Relaxed structures: BaSrTi2O6

A uniaxial stress strained BaSrTi2O6 along [001]. Positive strain is tensile. The atoms and the rest of the lattice relaxed, so that the only stress is the imposed one.

BaSrTi2O6 (P4/mmm), -1% uniaxial strain along [001], relaxed in PBEsol (Quantum ESPRESSO):
{"group": "P4/mmm", "cell": {"a": 3.947, "c": 7.79}, "sites": [["Ba", "1b", 0, 0, 0.5], ["O", "1c", 0.5, 0.5, 0], ["O", "1d", 0.5, 0.5, 0.5], ["O", "4i", 0, 0.5, 0.2416], ["Sr", "1a", 0, 0, 0], ["Ti", "2h", 0.5, 0.5, 0.2454]]}

BaSrTi2O6 (P4/mmm), -0.5% uniaxial strain along [001], relaxed in PBEsol (Quantum ESPRESSO):
{"group": "P4/mmm", "cell": {"a": 3.942, "c": 7.829}, "sites": [["Ba", "1b", 0, 0, 0.5], ["O", "1c", 0.5, 0.5, 0], ["O", "1d", 0.5, 0.5, 0.5], ["O", "4i", 0, 0.5, 0.2416], ["Sr", "1a", 0, 0, 0], ["Ti", "2h", 0.5, 0.5, 0.2452]]}

BaSrTi2O6 (P4/mmm), +0.5% uniaxial strain along [001], relaxed in PBEsol (Quantum ESPRESSO):
{"group": "P4/mmm", "cell": {"a": 3.932, "c": 7.908}, "sites": [["Ba", "1b", 0, 0, 0.5], ["O", "1c", 0.5, 0.5, 0], ["O", "1d", 0.5, 0.5, 0.5], ["O", "4i", 0, 0.5, 0.2416], ["Sr", "1a", 0, 0, 0], ["Ti", "2h", 0.5, 0.5, 0.245]]}

BaSrTi2O6 (P4/mmm), +1% uniaxial strain along [001], relaxed in PBEsol (Quantum ESPRESSO):
{"group": "P4/mmm", "cell": {"a": 3.927, "c": 7.947}, "sites": [["Ba", "1b", 0, 0, 0.5], ["O", "1c", 0.5, 0.5, 0], ["O", "1d", 0.5, 0.5, 0.5], ["O", "4i", 0, 0.5, 0.2416], ["Sr", "1a", 0, 0, 0], ["Ti", "2h", 0.5, 0.5, 0.2448]]}

BaSrTi2O6 (P4/mmm), +1% uniaxial strain along [001], other dimensions held, relaxed in PBEsol (Quantum ESPRESSO):
{"group": "P4/mmm", "cell": {"a": 3.937, "c": 7.947}, "sites": [["Ba", "1b", 0, 0, 0.5], ["O", "1c", 0.5, 0.5, 0], ["O", "1d", 0.5, 0.5, 0.5], ["O", "4i", 0, 0.5, 0.2416], ["Sr", "1a", 0, 0, 0], ["Ti", "2h", 0.5, 0.5, 0.2448]]}
